WIr3O8 (P2/m)

WIr3O8 was derived from WRu3O8 (P2/m; itself made from RuO2 by substitution) by replacing Ru by Ir.

How was it computed?
The geometry is from PBE (VASP, 520 eV cutoff) under symmetry constraints. Values from the machine-learned potential PET-OMat-S follow a separate relaxation.

Computing times, on virtual CPUs of a shared server
Method | k-points | One run
PBE (VASP) | 7×10×3 | 3.2 min on 2 CPUs
rSCAN (VASP) | 7×10×3 | 2.4 min on 8 CPUs
PET-OMat-S | n/a | under 1 s on 1 CPU
One run is the wall time to compute the 12-atom cell from scratch, at fixed geometry with those k-points, plus any analysis of its bands, orbitals and charges, which differs between methods.

The density of states is a broadened average over interpolated bands, and can be 20% or more from the value at the Fermi level itself.

Where are the atoms?
data_WIr3O8
_symmetry_space_group_name_H-M 'P2/m'
_symmetry_Int_Tables_number 10
_cell_length_a 4.624
_cell_length_b 3.124
_cell_length_c 9.282
_cell_angle_alpha 90
_cell_angle_beta 90.81
_cell_angle_gamma 90
loop_
_atom_site_label
_atom_site_fract_x
_atom_site_fract_y
_atom_site_fract_z
O1 0.1931 0.5 0.3494
O2 0.3111 0 0.5963
O3 0.7928 0.5 0.152
O4 0.2976 0 0.098
Ir1 0.5 0.5 0.5
Ir2 0.0036 0 0.744
W1 0.5 0.5 0

What does the calculation predict?
Property | Method and value
Formation energy (eV/atom) | PBE gives −1.062
Volume per atom (Å³) | PBE gives 11.17, PET-OMat-S gives 11.26
Bulk modulus (GPa) | PET-OMat-S gives 254
Density of states within 0.4 eV of E_F (states/eV per atom) | PBE gives 0.51

It has no band gap in PBE, and the states at the Fermi level are mainly Ir d and O p.

What is known of its stability?
At 0 K, PET-OMat-S finds no imaginary vibration in a supercell of 48 atoms.